Computed properties of Ca5Cd4Al (P4/mmm)

This crystal was modelled from Ca5Mg4Al (P4/mmm) by replacing Mg by Cd.

The geometry is from r2SCAN (our DFT code, 500 eV cutoff) under symmetry constraints. Values from the hybrid HSE06 (our DFT code) and PBEsol (our DFT code) follow a separate relaxation.

Computing times, on virtual CPUs of a shared AMD EPYC server
Method | k-points | One run
r2SCAN (our DFT code) | 9×9×2 | 80 s on 1 CPU
PBEsol (our DFT code) | 9×9×2 | 53 s on 1 CPU
r2SCAN+SOC (our DFT code) | 9×9×2 | 2.2 min on 2 CPUs
M06-SX (VASP) | 8×8×2 | not given
HSE06 (our DFT code) | 9×9×2 | 1.8 min on 8 CPUs
One run is the wall time to compute the 10-atom cell from scratch, at fixed geometry with those k-points, plus any analysis of its bands, orbitals and charges, which differs between methods. M06-SX (VASP) takes its exact exchange from every second k-point along each axis.

r2SCAN: This metal's shear constants change too much with the k-mesh or smearing to give. HSE06 tends to make a metal's bands too wide and its moments too large, so a GGA is often nearer to measurement. The density of states is a broadened average over interpolated bands, and can be 20% or more from the value at the Fermi level itself.

The crystal is tetragonal (P4/mmm). Its primitive cell in fractional coordinates:
a, b, c = 3.804, 3.804, 18.95 Å; α, β, γ = 90°, 90°, 90°
Cd 0.5 0.5 0.0998
Cd 0.5 0.5 0.9002
Cd 0.5 0.5 0.3051
Cd 0.5 0.5 0.6949
Al 0.5 0.5 0.5
Ca 0 0 0
Ca 0 0 0.2029
Ca 0 0 0.7971
Ca 0 0 0.4047
Ca 0 0 0.5953

Property | r2SCAN | HSE06 | PBEsol
Formation energy (eV/atom) | −0.342 | −0.303 | −0.326
Volume per atom (Å³) | 27.42 | 28.22 | 26.39
Bulk modulus (GPa) | 35 | n/a | 36
Density of states at E_F (states/eV per atom) | 0.57 | 0.50 | 0.61
Shear modulus (GPa) | n/a | n/a | 23
Debye temperature from elasticity (K) | n/a | n/a | 258

It has no band gap in r2SCAN. It has none in M06-SX or HSE06 either. With 11×11×3 k-points in place of 9×9×2, r2SCAN gives a density of states at E_F of 0.63 states/eV per atom. r2SCAN-L in the program VASP has no result, as it failed a test of convergence.

At 0 K, PBEsol finds no imaginary vibration at the zone centre, though the machine-learned potential PET-OMAD-S finds it unstable, with imaginary vibration in a supercell of 40 atoms (down to 28i cm⁻¹).